Relaxed structures from a DFT study of Cu on Sn's site in SnO (P4/nmm)

They can include metastable forms and reference structures, such as a clean host or a free molecule. Learned potentials proposed many of the starting structures, and made any amorphous part.

A periodic cell (CuO24Sn23, charge -1), relaxed in r2SCAN+rVV10:
48
Lattice="7.5891 -3.7946 4.7668 3.7946 7.5891 -4.7668 -3.7946 7.5891 4.7668" pbc="T T T"
Sn 2.855 6.66 -1.15
Sn 6.644 6.68 -1.157
Sn 2.829 2.817 -1.114
Sn 2.848 10.425 -1.148
O 8.497 2.829 0.036
O 0.963 2.896 -0.003
O 4.768 2.884 0.028
O 10.365 4.737 0.004
O 2.877 4.775 0.005
O 6.655 4.782 -0.032
O 0.958 6.638 0.004
O 4.753 6.67 0.004
O 2.839 8.539 0.023
O 6.638 8.558 0.035
O 0.95 10.449 0.007
O 4.741 10.413 0.01
O 0.954 14.172 -0.006
Cu 0.958 0.938 0.717
Sn 4.767 4.767 1.14
Sn 8.553 4.76 1.149
Sn 4.72 0.953 1.165
Sn 0.96 4.712 1.155
Sn 0.943 8.541 1.168
Sn 4.744 8.545 1.181
Sn 0.96 12.368 1.163
Sn 2.823 2.816 3.597
Sn 6.653 2.836 3.613
Sn 2.816 6.631 3.623
Sn -0.966 6.667 3.65
Sn 6.634 6.659 3.643
Sn 2.839 10.439 3.625
Sn 6.67 -0.98 3.653
Sn 6.651 10.455 3.675
O 4.736 2.847 4.737
O 2.838 4.703 4.745
O 4.726 -0.904 4.776
O 6.641 0.963 4.783
O -0.919 4.718 4.771
O 6.639 4.749 4.774
O 0.965 6.608 4.805
O 4.713 6.627 4.78
O -0.865 8.54 4.756
O 2.82 8.528 4.763
O 6.61 8.529 4.821
Sn 4.752 0.966 5.926
Sn 0.953 4.725 5.932
Sn 4.732 4.725 5.912
Sn 4.711 8.534 5.941

A periodic cell (CuO24Sn23, charge +1), relaxed in r2SCAN+rVV10:
48
Lattice="7.5891 -3.7946 4.7668 3.7946 7.5891 -4.7668 -3.7946 7.5891 4.7668" pbc="T T T"
Cu 3.98 7.778 -3.271
Sn 2.965 2.871 -1.209
Sn 6.631 6.666 -1.152
Sn 2.972 10.32 -1.213
Sn 3.041 6.74 -1.126
O 1.076 6.662 -0.179
O 6.629 4.663 -0.054
O 2.959 4.775 -0.138
O 1.044 10.37 -0.105
O 4.731 2.678 0.006
O 0.864 2.993 0.034
O 10.362 4.714 -0.005
O 8.508 6.658 0.018
O 1.014 14.173 0.036
O 4.826 6.64 0.112
O 2.96 8.519 0.082
O 4.78 10.431 0.068
O 1.839 1.9 0.332
Sn 4.79 4.704 1.142
Sn 8.535 4.695 1.14
Sn 1.02 4.874 1.108
Sn 0.993 8.537 1.096
Sn 1.038 12.271 1.073
Sn 4.842 8.57 1.248
Sn 4.924 0.951 1.315
Sn 6.699 6.612 3.549
Sn 6.656 2.842 3.562
Sn 2.818 2.855 3.589
Sn -1.036 6.581 3.585
Sn 2.852 6.709 3.63
Sn 2.901 10.347 3.632
Sn 6.703 10.449 3.612
Sn 6.589 -1.038 3.655
O -0.87 4.699 4.584
O 4.722 2.881 4.712
O 6.674 4.705 4.715
O 2.755 4.862 4.739
O 4.814 6.645 4.705
O 6.744 8.491 4.722
O 2.873 0.975 4.773
O 6.697 0.978 4.754
O 0.752 6.863 4.789
O 4.788 10.357 4.758
O 2.92 8.476 4.94
Sn 4.769 0.988 5.887
Sn 0.917 4.775 5.885
Sn 4.755 4.771 5.867
Sn 4.889 8.504 5.918

A periodic cell (CuO24Sn23, charge -3), relaxed in r2SCAN+rVV10:
48
Lattice="7.5891 -3.7946 4.7668 3.7946 7.5891 -4.7668 -3.7946 7.5891 4.7668" pbc="T T T"
Sn 2.836 2.853 -1.162
Sn 2.858 6.662 -1.166
Sn 6.626 6.65 -1.243
Sn 2.817 10.422 -1.229
O 0.985 2.891 -0.079
O 6.631 4.718 -0.004
O 10.344 4.728 0.043
O 2.876 4.799 0.048
O 0.893 6.618 -0.005
O 8.503 6.635 0.027
O 4.763 6.68 -0.03
O 2.81 8.537 -0.004
O 0.927 10.465 0.028
O 2.862 12.273 -0.01
O 1.008 14.184 0.023
O 4.732 2.886 0.082
Sn 4.638 0.922 1.145
Sn 0.934 4.685 1.115
Sn 8.532 4.752 1.149
Sn 0.91 8.55 1.137
Sn 4.787 8.57 1.088
Sn 4.748 4.759 1.211
Sn 1.013 12.384 1.179
Cu 1.298 1.152 1.324
Sn 2.512 2.484 3.124
Sn 6.569 2.829 3.642
Sn -0.997 6.643 3.632
Sn 6.654 6.723 3.621
Sn 6.66 -1.046 3.669
Sn 2.824 6.601 3.689
Sn 2.807 10.421 3.66
Sn 6.736 10.507 3.721
O 0.947 2.835 4.64
O -0.849 8.555 4.607
O 2.885 0.962 4.68
O 6.657 4.809 4.689
O 4.78 6.724 4.742
O 6.615 0.876 4.762
O 0.884 6.582 4.807
O 2.762 8.501 4.826
O 4.692 10.381 4.783
O 2.886 4.897 4.927
O 6.658 8.59 4.86
O 4.92 2.865 4.95
Sn 4.729 0.971 5.916
Sn 0.987 4.678 5.903
Sn 4.748 4.738 5.917
Sn 4.732 8.546 5.95

A periodic cell (CuO24Sn23, charge -2, atomic moments summing to 0.6 μB), relaxed in r2SCAN+rVV10:
48
Lattice="7.5891 -3.7946 4.7668 3.7946 7.5891 -4.7668 -3.7946 7.5891 4.7668" pbc="T T T"
Sn 6.63 6.648 -1.205
Sn 2.852 6.665 -1.153
Sn 2.792 10.424 -1.188
Sn 2.834 2.833 -1.145
O 0.998 2.885 -0.025
O 4.757 2.88 0.042
O 2.88 4.783 0.017
O 6.637 4.754 -0.021
O 0.923 6.615 0.003
O 4.751 6.671 -0.004
O 8.5 6.664 0
O 2.809 8.539 0.02
O 0.924 10.457 0.031
O 2.857 12.287 0
O 8.501 2.829 0.051
O 10.379 4.761 0.102
O 1.002 14.232 0.098
Sn 4.698 0.937 1.142
Sn 0.951 4.699 1.129
Sn 4.755 8.56 1.129
Cu 1.245 1.101 1.241
Sn 4.757 4.76 1.163
Sn 8.536 4.778 1.169
Sn 0.899 8.536 1.152
Sn 0.991 12.384 1.193
Sn 2.542 2.53 3.234
Sn 6.609 2.815 3.603
Sn 2.822 6.615 3.632
Sn 6.644 6.701 3.631
Sn 2.844 10.429 3.647
Sn 6.694 -1.038 3.686
Sn -1.007 6.667 3.664
Sn 6.732 10.527 3.762
O 2.843 0.959 4.706
O 0.932 2.827 4.668
O 6.646 4.765 4.695
O 4.755 6.679 4.745
O -0.846 8.558 4.683
O 6.648 0.897 4.776
O 4.821 2.83 4.771
O 2.85 4.805 4.769
O 0.918 6.607 4.792
O 2.804 8.512 4.8
O 6.653 8.577 4.85
Sn 4.703 4.688 5.85
Sn 4.731 0.992 5.882
Sn 0.999 4.701 5.881
Sn 4.732 8.532 5.951

A periodic cell (CuO24Sn23, atomic moments summing to 0.9 μB), relaxed in r2SCAN+rVV10:
48
Lattice="7.5891 -3.7946 4.7668 3.7946 7.5891 -4.7668 -3.7946 7.5891 4.7668" pbc="T T T"
Sn 2.87 2.871 -1.148
Sn 2.85 6.661 -1.136
Sn 6.64 6.665 -1.144
Sn 2.845 10.413 -1.138
O 8.509 2.831 0.024
O 0.963 2.885 -0.018
O 4.755 2.875 0.03
O 10.399 4.74 -0.036
O 2.87 4.773 0.008
O 6.65 4.766 -0.013
O 0.953 6.635 0.015
O 4.75 6.662 0.02
O 8.521 6.667 0.015
O 2.837 8.533 0.041
O 6.646 8.552 0.039
O 0.953 10.445 0.019
O 4.74 10.412 0.016
O 0.962 14.203 -0.005
Cu 0.95 0.957 0.402
Sn 4.707 0.955 1.171
Sn 0.957 4.719 1.165
Sn 4.763 4.764 1.161
Sn 8.559 4.751 1.159
Sn 0.942 8.539 1.175
Sn 4.747 8.542 1.186
Sn 0.966 12.362 1.166
Sn 6.626 -0.93 3.617
Sn 2.831 2.822 3.607
Sn 6.652 2.842 3.62
Sn -0.928 6.629 3.617
Sn 2.823 6.642 3.63
Sn 6.644 6.648 3.638
Sn 2.835 10.433 3.635
Sn 6.622 10.413 3.634
O 4.74 2.849 4.75
O 2.841 4.717 4.75
O -0.903 8.549 4.715
O 6.638 0.957 4.782
O -0.928 4.718 4.762
O 6.644 4.747 4.777
O 0.952 6.623 4.799
O 4.727 6.637 4.776
O 2.824 8.532 4.786
O 6.628 8.532 4.807
Sn 4.747 0.963 5.933
Sn 0.952 4.727 5.926
Sn 4.737 4.735 5.909
Sn 4.724 8.534 5.937

A periodic cell (CuO50Sn49, charge -1), relaxed in r2SCAN+rVV10:
100
Lattice="0 -11.3837 4.7668 -7.5891 3.7946 9.5336 -11.3837 3.7946 -4.7668" pbc="T T T"
Sn -12.324 -0.965 -1.16
Sn -8.528 -0.962 -1.157
Sn -12.311 2.861 -1.176
Sn -8.552 2.859 -1.175
O -10.426 -4.69 0.002
O -12.346 -2.827 0.027
O -8.512 -2.827 0.021
O -4.747 -2.843 0.003
O -10.428 -0.955 -0.011
O -2.855 -0.966 0.033
O -6.624 -0.932 0.001
O -12.321 0.959 -0.028
O -8.537 0.96 -0.024
O -4.729 0.962 -0.001
O -14.218 2.85 -0.033
O -10.432 2.852 0.009
Cu -10.428 -6.652 0.753
Sn -10.431 0.938 1.135
Sn -14.223 0.959 1.129
Sn -6.634 0.964 1.134
Sn -14.233 4.741 1.143
Sn -6.675 -6.649 1.156
Sn -10.428 -2.875 1.157
Sn -2.855 -2.853 1.164
Sn -6.636 -2.835 1.163
Sn -2.811 0.958 1.159
Sn -4.719 -8.531 3.608
Sn -12.313 -4.765 3.593
Sn -8.557 -4.762 3.593
Sn -4.745 -4.738 3.596
Sn -12.33 -0.948 3.594
Sn -8.541 -0.946 3.589
Sn -4.746 -0.943 3.594
Sn -12.322 2.844 3.613
Sn -16.125 2.86 3.621
Sn -8.537 2.85 3.618
Sn -0.915 -8.561 3.653
O -6.645 -8.527 4.738
O -14.219 -4.754 4.739
O -6.658 -4.741 4.742
O -12.325 -2.858 4.734
O -8.551 -2.855 4.734
O -6.651 -0.952 4.75
O -1.011 -10.432 4.755
O -2.854 -8.506 4.788
O -12.325 -6.643 4.779
O -8.542 -6.642 4.776
O -4.747 -6.623 4.759
O -10.435 -4.753 4.779
O -2.849 -4.73 4.756
O -4.749 -2.838 4.759
O -14.223 -0.948 4.76
O -10.434 -0.949 4.75
O -12.323 0.946 4.76
O -8.539 0.949 4.756
O -4.749 0.946 4.758
O -16.122 0.957 4.771
O -14.212 2.838 4.76
O -10.426 2.842 4.771
O -6.642 2.846 4.767
O -16.104 4.72 4.794
O -12.319 4.729 4.767
O -18.023 6.575 4.759
Sn -10.435 -6.644 5.938
Sn -6.639 -6.637 5.903
Sn -2.848 -6.626 5.921
Sn -14.22 -2.855 5.907
Sn -10.438 -2.843 5.904
Sn -6.654 -2.846 5.896
Sn -14.22 0.947 5.922
Sn -10.431 0.944 5.92
Sn -6.646 0.944 5.92
Sn -14.219 4.73 5.93
Sn -18.025 4.769 5.925
Sn -4.744 -8.54 8.367
Sn -16.15 -4.728 8.415
Sn -12.347 -4.749 8.39
Sn -8.539 -4.734 8.392
Sn -4.743 -4.732 8.385
Sn -16.149 -0.975 8.419
Sn -12.357 -0.949 8.392
Sn -8.547 -0.934 8.39
Sn -12.309 2.852 8.392
Sn -8.514 2.872 8.419
O -8.536 -6.635 9.539
O -4.739 -6.641 9.527
O -10.44 -4.74 9.535
O -6.638 -4.736 9.54
O -16.058 -2.855 9.511
O -12.352 -2.853 9.53
O -8.543 -2.839 9.539
O -10.457 -0.956 9.534
O -6.643 -0.94 9.524
O -14.213 -4.779 9.555
O -14.22 -0.928 9.566
O -8.565 0.931 9.559
Sn -10.433 -6.64 10.7
Sn -6.633 -6.639 10.693
Sn -10.452 -2.846 10.689
Sn -6.641 -2.827 10.695

A periodic cell (CuO50Sn49, atomic moments summing to 1 μB), relaxed in r2SCAN+rVV10:
100
Lattice="0 -11.3837 4.7668 -7.5891 3.7946 9.5336 -11.3837 3.7946 -4.7668" pbc="T T T"
Sn -12.323 -0.951 -1.151
Sn -8.541 -0.95 -1.145
Sn -12.318 2.857 -1.147
Sn -8.554 2.859 -1.142
O -10.43 -4.717 -0.048
O -12.338 -2.844 0.003
O -8.529 -2.842 0.009
O -4.746 -2.843 0.008
O -10.434 -0.959 0.01
O -2.845 -0.955 0.012
O -6.641 -0.942 0.01
O -12.324 0.956 -0.009
O -8.543 0.957 -0.004
O -4.737 0.954 0.013
O -14.223 2.847 -0.013
O -10.437 2.851 0.037
Cu -10.431 -6.635 0.339
Sn -14.227 0.952 1.144
Sn -6.686 -6.644 1.158
Sn -10.436 -2.887 1.155
Sn -2.85 -2.852 1.161
Sn -6.638 -2.841 1.163
Sn -10.434 0.938 1.16
Sn -6.638 0.957 1.153
Sn -2.804 0.952 1.156
Sn -14.235 4.74 1.157
Sn -4.743 -8.541 3.618
Sn -0.966 -8.519 3.598
Sn -12.319 -4.764 3.617
Sn -8.555 -4.76 3.618
Sn -4.743 -4.745 3.61
Sn -12.331 -0.955 3.606
Sn -8.542 -0.953 3.605
Sn -4.744 -0.947 3.609
Sn -16.132 2.845 3.623
Sn -12.329 2.849 3.617
Sn -8.541 2.846 3.617
O -0.968 -10.431 4.722
O -18.024 6.619 4.724
O -6.648 -8.533 4.763
O -2.849 -8.531 4.771
O -12.329 -6.645 4.799
O -8.545 -6.64 4.802
O -4.743 -6.637 4.766
O -14.223 -4.757 4.753
O -10.437 -4.754 4.8
O -6.651 -4.747 4.755
O -2.843 -4.739 4.766
O -12.329 -2.862 4.753
O -8.548 -2.858 4.754
O -4.746 -2.844 4.764
O -14.222 -0.954 4.769
O -10.436 -0.955 4.761
O -6.648 -0.953 4.763
O -16.123 0.949 4.773
O -12.328 0.947 4.756
O -8.54 0.945 4.76
O -4.749 0.942 4.765
O -14.226 2.846 4.768
O -10.433 2.844 4.774
O -6.64 2.844 4.765
O -16.123 4.739 4.771
O -12.33 4.739 4.779
Sn -6.64 -6.637 5.922
Sn -2.849 -6.637 5.92
Sn -14.226 -2.858 5.913
Sn -10.439 -2.847 5.922
Sn -6.648 -2.85 5.91
Sn -14.22 0.946 5.919
Sn -10.437 0.941 5.917
Sn -6.646 0.946 5.92
Sn -14.227 4.736 5.928
Sn -18.023 4.783 5.923
Sn -10.439 -6.643 5.962
Sn -4.742 -8.547 8.373
Sn -16.109 -4.764 8.365
Sn -12.334 -4.743 8.395
Sn -8.54 -4.741 8.392
Sn -4.74 -4.74 8.387
Sn -12.337 -0.954 8.392
Sn -8.535 -0.95 8.392
Sn -16.104 -0.925 8.37
Sn -8.555 2.828 8.373
Sn -12.33 2.852 8.394
O -8.537 -6.64 9.54
O -4.739 -6.648 9.524
O -14.229 -4.756 9.542
O -10.438 -4.744 9.546
O -6.637 -4.743 9.536
O -16.1 -2.847 9.48
O -12.347 -2.849 9.546
O -8.542 -2.846 9.543
O -10.441 -0.952 9.54
O -14.229 -0.943 9.548
O -6.641 -0.944 9.547
O -8.545 0.944 9.542
Sn -10.433 -6.645 10.701
Sn -6.634 -6.643 10.685
Sn -10.448 -2.847 10.696
Sn -6.641 -2.84 10.695

A periodic cell (CuO24Sn23, charge -1), relaxed in HSE06:
48
Lattice="7.5891 -3.7946 4.7668 3.7946 7.5891 -4.7668 -3.7946 7.5891 4.7668" pbc="T T T"
Sn 2.836 2.823 -1.105
Sn 2.857 6.653 -1.129
Sn 6.656 6.676 -1.127
Sn 2.843 10.432 -1.13
O 8.494 2.822 0.048
O 0.968 2.941 -0.032
O 4.775 2.886 0.031
O 10.329 4.739 -0.018
O 2.884 4.782 0.009
O 6.657 4.784 -0.028
O 0.958 6.641 -0.008
O 4.758 6.673 0.01
O 2.837 8.541 0.022
O 6.642 8.562 0.039
O 0.947 10.446 -0.001
O 4.742 10.415 0.006
O 2.876 12.3 0.013
O 0.952 14.137 -0.03
Cu 0.961 0.95 0.751
Sn 4.729 0.949 1.146
Sn 0.958 4.722 1.142
Sn 4.768 4.763 1.127
Sn 8.551 4.757 1.141
Sn 0.939 8.54 1.147
Sn 4.745 8.55 1.163
Sn 0.951 12.361 1.15
Sn 2.831 2.82 3.618
Sn 6.646 2.833 3.625
Sn 2.814 6.629 3.637
Sn 2.844 10.437 3.649
Sn 6.672 -0.978 3.664
Sn -0.968 6.664 3.66
Sn 6.625 6.656 3.657
Sn 6.649 10.454 3.684
O 4.734 2.849 4.743
O 2.838 4.699 4.746
O -0.829 8.541 4.728
O 4.726 -0.897 4.79
O 6.634 0.969 4.784
O 6.634 4.746 4.772
O 0.966 6.599 4.805
O 4.708 6.62 4.781
O 2.823 8.52 4.759
O 6.6 8.521 4.82
Sn 4.757 0.97 5.918
Sn 0.953 4.725 5.918
Sn 4.731 4.728 5.9
Sn 4.708 8.527 5.923

A periodic cell (CuO24Sn23, net moment 1 μB), relaxed in HSE06:
48
Lattice="7.5891 -3.7946 4.7668 3.7946 7.5891 -4.7668 -3.7946 7.5891 4.7668" pbc="T T T"
Sn 2.878 2.873 -1.147
Sn 2.844 6.661 -1.108
Sn 6.635 6.651 -1.101
Sn 2.841 10.417 -1.107
O 8.528 2.848 0.032
O 0.961 2.866 -0.045
O 4.743 2.86 0.025
O 2.862 4.762 0
O 6.643 4.76 0.022
O 0.95 6.637 0.021
O 4.743 6.657 0.042
O 8.535 6.654 0.022
O 0.95 10.447 0.028
O 4.744 10.415 0.036
O 2.835 8.538 0.056
O 6.646 8.541 0.056
Cu 0.958 0.954 0.291
Sn 0.956 4.707 1.145
Sn 4.703 0.956 1.166
Sn 4.75 4.755 1.162
Sn 8.578 4.753 1.165
Sn 0.939 8.541 1.174
Sn 4.742 8.541 1.189
Sn 0.958 12.378 1.152
Sn 6.616 -0.927 3.627
Sn 2.835 2.826 3.645
Sn 6.65 2.85 3.639
Sn -0.913 6.621 3.622
Sn 2.838 6.652 3.648
Sn 6.612 10.415 3.641
Sn 6.643 6.644 3.658
Sn 2.842 10.44 3.659
O 6.633 -2.846 4.749
O -2.833 6.628 4.729
O -0.928 8.546 4.729
O 6.64 0.953 4.774
O 4.738 2.851 4.765
O -0.927 4.728 4.769
O 2.838 4.728 4.76
O 6.636 4.746 4.784
O 0.952 6.64 4.796
O 4.73 6.639 4.789
O 2.833 8.544 4.796
O 6.629 8.541 4.795
Sn 4.749 0.966 5.928
Sn 0.959 4.733 5.921
Sn 4.735 4.74 5.91
Sn 4.727 8.536 5.936

A periodic cell (CuO24Sn23, charge +1), relaxed in HSE06:
48
Lattice="7.5891 -3.7946 4.7668 3.7946 7.5891 -4.7668 -3.7946 7.5891 4.7668" pbc="T T T"
Cu 4.028 7.804 -3.266
Sn 2.993 2.893 -1.207
Sn 2.962 10.321 -1.19
Sn 3.037 6.734 -1.112
Sn 6.642 6.667 -1.137
O 1.087 6.66 -0.177
O 6.636 4.659 -0.056
O 2.972 4.774 -0.146
O 1.045 10.372 -0.09
O 4.742 2.669 -0.006
O 0.844 3.013 0.033
O 10.331 4.706 -0.029
O 8.504 6.659 0.024
O 1.018 14.14 -0.001
O 4.83 6.635 0.108
O 2.959 8.516 0.081
O 4.783 10.424 0.071
O 1.826 1.989 0.31
Sn 4.796 4.713 1.128
Sn 8.536 4.687 1.127
Sn 1.001 4.879 1.087
Sn 1 8.532 1.1
Sn 1.028 12.276 1.063
Sn 4.844 8.566 1.228
Sn 4.928 0.944 1.288
Sn 6.651 2.849 3.58
Sn 2.822 2.858 3.608
Sn -1.019 6.552 3.587
Sn 6.699 6.606 3.569
Sn 2.869 6.695 3.639
Sn 2.909 10.349 3.631
Sn 6.701 10.442 3.623
Sn 6.577 -1.04 3.666
O -0.863 4.684 4.586
O 4.709 2.895 4.722
O 6.683 4.7 4.736
O 4.818 6.635 4.711
O 6.732 8.481 4.731
O 2.873 0.973 4.768
O 6.678 1.006 4.762
O 2.744 4.873 4.753
O 0.731 6.867 4.794
O 4.778 10.341 4.76
O 2.92 8.459 4.929
Sn 4.763 0.992 5.873
Sn 0.918 4.759 5.878
Sn 4.762 4.768 5.87
Sn 4.881 8.5 5.914

A periodic cell (CuO24Sn23, charge -3), relaxed in HSE06:
48
Lattice="7.5891 -3.7946 4.7668 3.7946 7.5891 -4.7668 -3.7946 7.5891 4.7668" pbc="T T T"
Sn 2.852 2.86 -1.164
Sn 6.673 6.591 -1.179
Sn 2.757 10.434 -1.183
Sn 2.91 6.67 -1.139
O 0.999 3.026 -0.181
O 6.636 4.704 0.013
O 0.863 6.6 -0.038
O 4.81 6.714 -0.014
O 2.803 8.523 0.025
O 2.828 12.263 -0.007
O 4.749 2.906 0.124
O 10.379 4.731 0.108
O 2.916 4.864 0.086
O 8.482 6.598 0.089
O 0.927 10.46 0.071
Sn 4.822 8.591 1.043
Sn 4.642 0.916 1.118
Sn 0.932 4.717 1.079
Sn 0.897 8.525 1.12
Sn 4.727 4.736 1.244
Sn 8.529 4.734 1.169
Sn 1.02 12.385 1.199
Cu 1.029 0.769 1.433
Sn 2.362 2.343 2.979
Sn 6.552 2.841 3.647
Sn -0.984 6.654 3.643
Sn 6.682 6.733 3.618
Sn 6.65 -1.033 3.703
Sn 2.836 6.611 3.692
Sn 2.788 10.426 3.681
Sn 6.773 10.531 3.738
O -0.765 8.573 4.531
O 2.912 0.978 4.612
O 0.932 2.831 4.579
O 6.671 4.832 4.66
O 4.819 6.777 4.7
O 4.694 10.365 4.739
O 6.547 0.867 4.76
O 0.864 6.543 4.792
O 2.738 8.482 4.824
O 6.709 8.632 4.845
O -2.758 6.656 4.864
O 4.96 2.919 4.99
O 2.923 4.963 4.964
Sn 4.704 1.011 5.892
Sn 1.002 4.665 5.859
Sn 4.781 4.778 5.915
Sn 4.765 8.565 5.911

A periodic cell (CuO24Sn23, charge -2, net moment 1 μB), relaxed in HSE06:
48
Lattice="7.5891 -3.7946 4.7668 3.7946 7.5891 -4.7668 -3.7946 7.5891 4.7668" pbc="T T T"
Sn 6.641 6.639 -1.173
Sn 2.793 10.436 -1.165
Sn 2.841 2.833 -1.14
Sn 2.85 6.659 -1.131
O 0.996 2.921 -0.066
O 4.765 2.882 0.05
O 2.887 4.791 0.021
O 6.637 4.752 -0.025
O 10.339 4.756 0.049
O 0.928 6.618 0.008
O 4.754 6.673 0.001
O 8.493 6.668 0.009
O 2.81 8.542 0.017
O 0.928 10.457 0.018
O 2.861 12.285 -0.001
O 8.493 2.814 0.05
O 0.995 14.198 0.057
Sn 4.703 0.933 1.129
Sn 0.95 4.703 1.111
Sn 8.537 4.77 1.144
Sn 0.898 8.542 1.133
Sn 4.745 8.551 1.128
Cu 1.214 1.095 1.23
Sn 4.758 4.753 1.151
Sn 0.988 12.379 1.167
Sn 2.526 2.511 3.266
Sn 6.612 2.821 3.627
Sn 6.64 6.701 3.64
Sn 6.685 -1.025 3.683
Sn 2.827 6.615 3.656
Sn -1.003 6.67 3.667
Sn 2.844 10.421 3.665
Sn 6.723 10.512 3.75
O 2.842 0.959 4.72
O 0.935 2.826 4.682
O 6.652 4.775 4.697
O 4.762 6.683 4.746
O -0.825 8.56 4.666
O 6.645 0.9 4.783
O 4.849 2.837 4.806
O 2.857 4.828 4.802
O 0.916 6.604 4.794
O 2.8 8.505 4.807
O 6.648 8.572 4.846
Sn 4.739 0.994 5.882
Sn 0.999 4.713 5.877
Sn 4.713 4.698 5.85
Sn 4.736 8.529 5.935

A periodic cell (CuO24Sn23, charge -1), relaxed in DD-RSH-CAM:
48
Lattice="7.5891 -3.7946 4.7668 3.7946 7.5891 -4.7668 -3.7946 7.5891 4.7668" pbc="T T T"
Sn 2.841 2.824 -1.093
Sn 2.867 6.658 -1.11
Sn 6.655 6.684 -1.11
Sn 2.849 10.425 -1.107
O 0.969 2.951 -0.05
O 8.486 2.82 0.049
O 4.782 2.894 0.034
O 10.318 4.739 -0.028
O 2.9 4.792 0.005
O 6.66 4.791 -0.03
O 0.966 6.642 -0.014
O 4.766 6.676 0.02
O 2.843 8.539 0.033
O 6.637 8.565 0.049
O 0.949 10.444 -0.007
O 4.744 10.407 0.018
O 2.881 12.288 0.007
O 0.948 14.122 -0.043
Cu 0.959 0.95 0.791
Sn 4.723 0.949 1.127
Sn 0.962 4.721 1.106
Sn 4.771 4.767 1.121
Sn 8.552 4.758 1.124
Sn 0.944 8.539 1.129
Sn 0.952 12.359 1.123
Sn 4.747 8.548 1.166
Sn 2.827 2.816 3.641
Sn 6.647 2.834 3.638
Sn 6.667 -0.974 3.678
Sn 2.811 6.627 3.653
Sn -0.968 6.661 3.677
Sn 6.623 6.656 3.666
Sn 2.844 10.439 3.658
Sn 6.645 10.45 3.698
O 4.729 2.85 4.738
O 2.836 4.693 4.744
O -0.823 8.542 4.718
O 4.716 -0.891 4.79
O 6.626 0.976 4.786
O 6.635 4.747 4.774
O 0.969 6.594 4.806
O 4.705 6.619 4.782
O 2.817 8.521 4.759
O 6.59 8.514 4.821
Sn 4.753 0.97 5.902
Sn 0.949 4.723 5.899
Sn 4.73 4.729 5.876
Sn 4.706 8.531 5.91

A periodic cell (CuO24Sn23, net moment 1 μB), relaxed in DD-RSH-CAM:
48
Lattice="7.5891 -3.7946 4.7668 3.7946 7.5891 -4.7668 -3.7946 7.5891 4.7668" pbc="T T T"
Sn 2.878 2.872 -1.13
Sn 2.847 6.661 -1.088
Sn 6.635 6.654 -1.081
Sn 2.843 10.417 -1.086
O 8.527 2.846 0.032
O 0.962 2.873 -0.046
O 4.745 2.862 0.023
O 2.866 4.764 -0.003
O 6.643 4.762 0.016
O 0.953 6.639 0.015
O 4.745 6.659 0.046
O 0.949 10.446 0.022
O 4.745 10.415 0.04
O 2.836 8.538 0.058
O 6.646 8.543 0.061
Cu 0.958 0.954 0.304
Sn 4.702 0.955 1.146
Sn 0.958 4.708 1.124
Sn 4.753 4.755 1.144
Sn 8.579 4.754 1.144
Sn 0.956 12.377 1.132
Sn 0.94 8.54 1.156
Sn 4.743 8.543 1.177
Sn 6.618 -0.926 3.643
Sn -0.914 6.621 3.639
Sn 2.834 2.825 3.666
Sn 6.649 2.849 3.652
Sn 2.837 6.65 3.663
Sn 6.64 6.643 3.675
Sn 2.842 10.44 3.673
Sn 6.611 10.414 3.66
O 6.627 -2.846 4.749
O -2.834 6.621 4.727
O -0.922 8.545 4.729
O 4.74 -0.931 4.786
O 6.639 0.955 4.772
O 4.736 2.851 4.763
O -0.925 4.727 4.769
O 2.836 4.725 4.76
O 6.635 4.745 4.783
O 0.952 6.637 4.794
O 4.727 6.637 4.79
O 2.833 8.542 4.793
O 6.625 8.539 4.795
Sn 4.75 0.967 5.91
Sn 0.959 4.733 5.906
Sn 4.734 4.739 5.89
Sn 4.724 8.536 5.918

A periodic cell (CuO24Sn23, charge +1), relaxed in DD-RSH-CAM:
48
Lattice="7.5891 -3.7946 4.7668 3.7946 7.5891 -4.7668 -3.7946 7.5891 4.7668" pbc="T T T"
Cu 4.183 7.964 -3.302
Sn 3.017 2.916 -1.192
Sn 2.955 10.318 -1.162
Sn 3.012 6.718 -1.121
Sn 6.639 6.666 -1.106
O 1.072 6.651 -0.165
O 6.645 4.669 -0.056
O 2.979 4.771 -0.141
O 1.043 10.374 -0.084
O 4.758 2.671 -0.007
O 0.813 3.037 0.026
O 10.314 4.715 -0.043
O 8.502 6.672 0.021
O 1.016 14.117 -0.012
O 4.82 6.639 0.094
O 2.952 8.507 0.067
O 4.781 10.415 0.076
O 1.802 2.05 0.298
Sn 1.02 12.27 1.044
Sn 4.799 4.719 1.107
Sn 8.533 4.692 1.107
Sn 0.988 4.878 1.06
Sn 1.002 8.525 1.081
Sn 4.831 8.557 1.221
Sn 4.951 0.926 1.265
Sn 2.822 2.849 3.629
Sn 6.649 2.851 3.597
Sn -1.015 6.528 3.591
Sn 6.691 6.598 3.603
Sn 2.917 10.353 3.649
Sn 6.563 -1.041 3.669
Sn 2.87 6.677 3.653
Sn 6.705 10.44 3.662
O -0.856 4.676 4.591
O 4.706 2.889 4.721
O 2.742 4.849 4.75
O 4.805 6.609 4.718
O 6.716 8.466 4.745
O 2.869 0.97 4.782
O 6.654 1.017 4.76
O 6.68 4.695 4.752
O 0.742 6.845 4.788
O 4.774 10.337 4.779
O 2.927 8.449 4.911
Sn 4.763 0.989 5.868
Sn 0.921 4.757 5.867
Sn 4.757 4.751 5.859
Sn 4.875 8.487 5.9
